Relaxed structures: Ta5Ru

In Ta5Ru, one Ru atom in 4 was replaced by Mn, Pd or Ag. All runs used one cell of 24 atoms, in which the atoms and the lattice relaxed.

Ta5Ru (P4/mmm), relaxed in HSE06:
{"group": "P4/mmm", "cell": {"a": 3.209, "c": 9.999}, "sites": [["Ru", "1d", 0.5, 0.5, 0.5], ["Ta", "1a", 0, 0, 0], ["Ta", "2g", 0, 0, 0.3421], ["Ta", "2h", 0.5, 0.5, 0.1697]]}

Mn substituting for Ru in Ta5Ru (P4/mmm), 1 in 4, relaxed in r2SCAN:
{"group": "I4/mmm", "cell": {"a": 6.424, "c": 19.857}, "sites": [["Mn", "2b", 0, 0, 0.5], ["Ru", "2a", 0, 0, 0], ["Ru", "4c", 0, 0.5, 0], ["Ta", "4e", 0, 0, 0.1646], ["Ta", "4e", 0, 0, 0.335], ["Ta", "8f", 0.25, 0.25, 0.25], ["Ta", "8g", 0, 0.5, 0.1651], ["Ta", "16m", 0.2475, 0.2475, 0.4218]]}

Mn substituting for Ru in Ta5Ru (P4/mmm), 1 in 4, relaxed in PBEsol:
{"group": "I4/mmm", "cell": {"a": 6.397, "c": 19.648}, "sites": [["Mn", "2b", 0, 0, 0.5], ["Ru", "2a", 0, 0, 0], ["Ru", "4c", 0, 0.5, 0], ["Ta", "4e", 0, 0, 0.1646], ["Ta", "4e", 0, 0, 0.335], ["Ta", "8f", 0.25, 0.25, 0.25], ["Ta", "8g", 0, 0.5, 0.1652], ["Ta", "16m", 0.2476, 0.2476, 0.4215]]}

Mn substituting for Ru in Ta5Ru (P4/mmm), 1 in 4, relaxed in HSE06:
{"group": "I4/mmm", "cell": {"a": 6.403, "c": 20.005}, "sites": [["Mn", "2b", 0, 0, 0.5], ["Ru", "2a", 0, 0, 0], ["Ru", "4c", 0, 0.5, 0], ["Ta", "4e", 0, 0, 0.1646], ["Ta", "4e", 0, 0, 0.3349], ["Ta", "8f", 0.25, 0.25, 0.25], ["Ta", "8g", 0, 0.5, 0.1649], ["Ta", "16m", 0.2473, 0.2473, 0.4223]]}

Pd substituting for Ru in Ta5Ru (P4/mmm), 1 in 4, relaxed in r2SCAN:
{"group": "I4/mmm", "cell": {"a": 6.478, "c": 19.736}, "sites": [["Pd", "2b", 0, 0, 0.5], ["Ru", "2a", 0, 0, 0], ["Ru", "4c", 0, 0.5, 0], ["Ta", "4e", 0, 0, 0.1663], ["Ta", "4e", 0, 0, 0.3355], ["Ta", "8f", 0.25, 0.25, 0.25], ["Ta", "8g", 0, 0.5, 0.1653], ["Ta", "16m", 0.2469, 0.2469, 0.0798]]}

Pd substituting for Ru in Ta5Ru (P4/mmm), 1 in 4, relaxed in PBEsol:
{"group": "I4/mmm", "cell": {"a": 6.448, "c": 19.554}, "sites": [["Pd", "2b", 0, 0, 0.5], ["Ru", "2a", 0, 0, 0], ["Ru", "4c", 0, 0.5, 0], ["Ta", "4e", 0, 0, 0.1662], ["Ta", "4e", 0, 0, 0.3356], ["Ta", "8f", 0.25, 0.25, 0.25], ["Ta", "8g", 0, 0.5, 0.1652], ["Ta", "16m", 0.247, 0.247, 0.0799]]}

Pd substituting for Ru in Ta5Ru (P4/mmm), 1 in 4, relaxed in HSE06:
{"group": "I4/mmm", "cell": {"a": 6.451, "c": 19.905}, "sites": [["Pd", "2b", 0, 0, 0.5], ["Ru", "2a", 0, 0, 0], ["Ru", "4c", 0, 0.5, 0], ["Ta", "4e", 0, 0, 0.1662], ["Ta", "4e", 0, 0, 0.3355], ["Ta", "8f", 0.25, 0.25, 0.25], ["Ta", "8g", 0, 0.5, 0.1653], ["Ta", "16m", 0.2467, 0.2467, 0.0796]]}

Ag substituting for Ru in Ta5Ru (P4/mmm), 1 in 4, relaxed in r2SCAN:
{"group": "I4/mmm", "cell": {"a": 6.501, "c": 19.708}, "sites": [["Ag", "2b", 0, 0, 0.5], ["Ru", "2a", 0, 0, 0], ["Ru", "4c", 0, 0.5, 0], ["Ta", "4e", 0, 0, 0.167], ["Ta", "4e", 0, 0, 0.336], ["Ta", "8f", 0.25, 0.25, 0.25], ["Ta", "8g", 0, 0.5, 0.1654], ["Ta", "16m", 0.245, 0.245, 0.0803]]}

Ag substituting for Ru in Ta5Ru (P4/mmm), 1 in 4, relaxed in PBEsol:
{"group": "I4/mmm", "cell": {"a": 6.469, "c": 19.531}, "sites": [["Ag", "2b", 0, 0, 0.5], ["Ru", "2a", 0, 0, 0], ["Ru", "4c", 0, 0.5, 0], ["Ta", "4e", 0, 0, 0.167], ["Ta", "4e", 0, 0, 0.3363], ["Ta", "8f", 0.25, 0.25, 0.25], ["Ta", "8g", 0, 0.5, 0.1653], ["Ta", "16m", 0.245, 0.245, 0.0803]]}

Ag substituting for Ru in Ta5Ru (P4/mmm), 1 in 4, relaxed in HSE06:
{"group": "I4/mmm", "cell": {"a": 6.486, "c": 19.811}, "sites": [["Ag", "2b", 0, 0, 0.5], ["Ru", "2a", 0, 0, 0], ["Ru", "4c", 0, 0.5, 0], ["Ta", "4e", 0, 0, 0.167], ["Ta", "4e", 0, 0, 0.3359], ["Ta", "8f", 0.25, 0.25, 0.25], ["Ta", "8g", 0, 0.5, 0.1656], ["Ta", "16m", 0.2449, 0.2449, 0.0801]]}
